Relaxed structures: BaPb2Sn3O9

A uniaxial stress strained BaPb2Sn3O9 along [110]. Positive strain is tensile. The atoms and the rest of the lattice relaxed, so that the only stress is the imposed one.

BaPb2Sn3O9 (P4/mmm), +1.5% uniaxial strain along [110], relaxed in PBEsol (VASP):
{"group": "Cmmm", "cell": {"a": 5.762, "b": 5.875, "c": 12.229}, "sites": [["Ba", "2c", 0, 0.5, 0.5], ["O", "2d", 0, 0, 0.5], ["O", "4e", 0.25, 0.25, 0], ["O", "4k", 0, 0, 0.1657], ["O", "8m", 0.25, 0.25, 0.3314], ["Pb", "4l", 0, 0.5, 0.1652], ["Sn", "2a", 0, 0, 0], ["Sn", "4k", 0, 0, 0.3313]]}

BaPb2Sn3O9 (P4/mmm), +3% uniaxial strain along [110], relaxed in PBEsol (VASP):
{"group": "Cmmm", "cell": {"a": 5.738, "b": 5.962, "c": 12.191}, "sites": [["Ba", "2c", 0, 0.5, 0.5], ["O", "2d", 0, 0, 0.5], ["O", "4e", 0.25, 0.25, 0], ["O", "4k", 0, 0, 0.1657], ["O", "8m", 0.25, 0.25, 0.3314], ["Pb", "4l", 0, 0.5, 0.1652], ["Sn", "2a", 0, 0, 0], ["Sn", "4k", 0, 0, 0.3313]]}

BaPb2Sn3O9 (P4/mmm), +4.5% uniaxial strain along [110], relaxed in PBEsol (VASP):
{"group": "Cmmm", "cell": {"a": 5.716, "b": 6.049, "c": 12.155}, "sites": [["Ba", "2c", 0, 0.5, 0.5], ["O", "2d", 0, 0, 0.5], ["O", "4e", 0.25, 0.25, 0], ["O", "4k", 0, 0, 0.1657], ["O", "8m", 0.25, 0.25, 0.3313], ["Pb", "4l", 0, 0.5, 0.1651], ["Sn", "2a", 0, 0, 0], ["Sn", "4k", 0, 0, 0.3313]]}

BaPb2Sn3O9 (P4/mmm), +4.5% uniaxial strain along [110], other dimensions held, relaxed in PBEsol (VASP):
{"group": "Cmmm", "cell": {"a": 5.788, "b": 6.049, "c": 12.268}, "sites": [["Ba", "2c", 0, 0.5, 0.5], ["O", "2d", 0, 0, 0.5], ["O", "4e", 0.25, 0.25, 0], ["O", "4k", 0, 0, 0.1656], ["O", "8m", 0.25, 0.25, 0.3313], ["Pb", "4l", 0, 0.5, 0.1651], ["Sn", "2a", 0, 0, 0], ["Sn", "4k", 0, 0, 0.3312]]}
